Hexagonal Mo4GeSn3 from first principles

Mo4GeSn3 was modelled from Si4GeSn3 (Amm2; itself made from Si by substitution) by replacing Si by Mo.

How was it computed?
Structure relaxed by r2SCAN in our DFT code. Relaxed separately: the hybrid HSE06 (our DFT code) and PBEsol (our DFT code).

Computing times, on virtual CPUs of a shared AMD EPYC server
Method | k-points | One run
r2SCAN (our DFT code) | 9×5×5 | 45 s on 1 CPU
PBEsol (our DFT code) | 9×5×5 | 48 s on 1 CPU
HLE17 (VASP) | 9×5×5 | not given
r2SCAN+rVV10 (our DFT code) | 9×5×5 | 23 s on 1 CPU
HSE06 (our DFT code) | 9×5×5 | 50 s on 6 CPUs
HSE06 (VASP) | 5×3×3 | not given
HISS+SOC (our DFT code) | 9×5×5 | 3.2 min on 16 CPUs
One run is the wall time to compute the 8-atom cell from scratch, at fixed geometry with those k-points, plus any analysis of its bands, orbitals and charges, which differs between methods.

An atom moved by 1.7 Å as the cell relaxed, so its bonds may not be those that it was built with. The cell's proportions changed by 26% as it relaxed. HSE06 tends to make a metal's bands too wide and its moments too large, so a GGA is often nearer to measurement. The density of states is a broadened average over interpolated bands, and can be 20% or more from the value at the Fermi level itself.

Where are the atoms?
data_Mo4GeSn3
_symmetry_space_group_name_H-M 'P-6m2'
_symmetry_Int_Tables_number 187
_cell_length_a 6.452
_cell_length_b 6.452
_cell_length_c 4.014
_cell_angle_alpha 90
_cell_angle_beta 90
_cell_angle_gamma 120
loop_
_atom_site_label
_atom_site_fract_x
_atom_site_fract_y
_atom_site_fract_z
Mo1 0.154 0.308 0
Mo2 0.6667 0.3333 0
Ge1 0 0 0.5
Sn1 0.0021 0.5011 0.5

What does the calculation predict?
Property | r2SCAN | HSE06 | PBEsol
Formation energy (eV/atom) | 0.318 | 0.325 | 0.205
Volume per atom (Å³) | 18.09 | 17.77 | 17.64
Bulk modulus (GPa) | n/a | n/a | 164
Density of states at E_F (states/eV per atom) | 0.62 | 0.45 | 0.73
Shear modulus (GPa) | n/a | n/a | 78

It has no band gap in r2SCAN, and the states at the Fermi level are mainly Mo d. It has none in HSE06 or HISS+SOC either.

What is known of its stability?
At 0 K, r2SCAN finds no imaginary vibration at the zone centre, though the machine-learned potential MACE-MPA-0 finds it unstable, with imaginary vibration at the zone centre (down to 32i cm⁻¹). In r2SCAN it is unstable against its elements.